Relaxed structures from a DFT study of P on O's site in BaTiO3 (P4mm)

They can include metastable forms and reference structures, such as a clean host or a free molecule. Learned potentials proposed many of the starting structures, and made any amorphous part.

A periodic cell (Ba12O35PTi12, charge -1), relaxed in DD-RSH-CAM:
60
Lattice="-3.972 -7.944 -4.1134 3.972 -7.944 4.1134 -7.944 3.972 4.1134" pbc="T T T"
Ti -5.915 -5.971 -2.152
O -1.965 -11.935 -2.012
O -3.916 -9.932 -2.012
O -5.956 -7.921 -2.008
O -7.944 -5.95 -2.021
Ti -2.009 -5.964 -1.891
O -1.966 -7.987 -1.837
O -4.013 -5.95 -1.843
O -1.972 -3.922 -1.828
Ba -0.082 -11.844 -0.046
Ba -4 -7.96 -0.022
Ba -7.877 -4.046 -0.047
Ba -4.015 -3.934 0.014
O -1.95 -9.931 0.132
O -5.963 -5.94 0.132
O -1.922 -13.897 0.162
O -1.972 -5.959 0.174
O -9.908 -5.889 0.162
O -6.014 -1.981 0.174
O -1.998 -1.98 0.174
Ti -6.045 -9.945 1.822
Ti -2.067 -9.933 1.93
Ti -5.986 -6.007 1.921
O -3.909 -9.931 1.955
O -5.96 -7.921 1.952
Ti -1.982 -5.96 1.989
Ti -9.968 -5.899 1.971
Ti -6.051 -1.981 1.988
Ti -2.065 -2 2.014
O -1.97 -11.896 2.112
O 0.047 -9.924 2.134
O -1.966 -7.946 2.118
O 2 -7.908 2.111
O -7.899 -5.955 2.11
O -3.952 -5.964 2.112
O 0.006 -5.958 2.108
O -5.95 -3.965 2.124
O -1.982 -3.989 2.112
O -3.943 -1.986 2.112
O -5.945 0.003 2.112
O -7.898 -1.98 2.266
Ba 0.019 -3.985 4.047
Ba -4.017 0.033 4.041
Ba 0.001 -7.954 4.085
Ba 3.879 -8.036 4.071
Ba -3.904 -7.867 4.083
Ba -7.912 -4.012 4.127
Ba -4.023 -4.01 4.055
O -1.97 -1.986 4.062
Ba -7.919 0.054 4.124
P -5.953 -9.939 4.15
O -1.952 -5.974 4.2
O -5.969 -1.982 4.226
O -5.954 -6.023 4.297
Ti -1.981 -5.916 6.015
O -1.98 -3.997 6.04
Ti -5.958 -1.994 6.018
O -3.976 -1.99 6.033
Ti -6.008 -6.029 6.107
O -3.919 -5.957 6.215

A periodic cell (Ba12O35PTi12, charge +5), relaxed in r2SCAN:
60
Lattice="-3.972 -7.944 -4.1134 3.972 -7.944 4.1134 -7.944 3.972 4.1134" pbc="T T T"
Ti -6.117 -5.848 -2.271
O -4.031 -5.789 -2.304
Ti -1.35 -6.633 -1.388
Ba -0.222 -11.64 -0.211
Ba -4.051 -7.95 -0.097
Ba -7.969 -3.98 -0.127
Ba -3.991 -3.987 -0.071
O -6.001 -9.902 0.042
O -5.968 -5.939 -0.036
O -1.989 -2.063 0.009
O -2.05 -9.842 0.099
O -5.954 -2.026 0.059
O -2 -6.026 0.159
P -10.54 -1.462 1.375
O 1.748 -11.939 1.81
Ti -9.997 -6.053 1.805
Ti -6.033 -5.996 1.812
Ti -5.792 -9.908 1.869
Ti -1.943 -9.831 1.937
Ti -5.834 -2.098 1.873
Ti -1.997 -1.941 1.877
O -2.053 -11.939 2.01
O -6.089 -7.937 1.98
O -4.008 -6.006 2.048
O -0.054 -5.997 2.045
Ti 1.714 -5.95 2.013
O -7.953 -5.911 1.968
O -9.963 -4.134 1.999
O -5.929 -3.979 2.039
O -3.942 -1.999 2.029
O 0.006 -2.04 1.998
O -5.953 0.047 2.025
O -1.975 -0.022 1.982
O -6.138 -11.751 2.086
O -4.01 -9.905 2.077
O -0.022 -9.916 2.065
O -2.012 -7.961 2.128
Ti -2.142 -5.922 2.143
O -2.013 -4.03 2.058
O -7.771 -1.986 2.123
O -6.359 -9.683 3.976
O 1.979 -5.921 4.046
Ba -3.975 -3.967 4.039
Ba -0.081 -3.924 4.041
Ba -3.98 -0.006 3.952
Ba -0.032 -7.969 4.072
Ba 3.92 -7.993 4.065
Ba -3.992 -7.947 4.051
O -2.043 -5.951 4.145
Ba -7.963 -0.006 4.072
O -5.984 1.954 4.083
O -5.923 -5.956 4.227
Ba -7.694 -4.17 4.256
O -5.854 -2.019 4.316
Ti -2.055 -6.058 6.061
Ti -5.914 -5.887 6.078
O -0.041 -5.911 6.097
O -5.959 -0.034 6.12
O -4.008 -6.037 6.188
O -5.897 -3.977 6.22
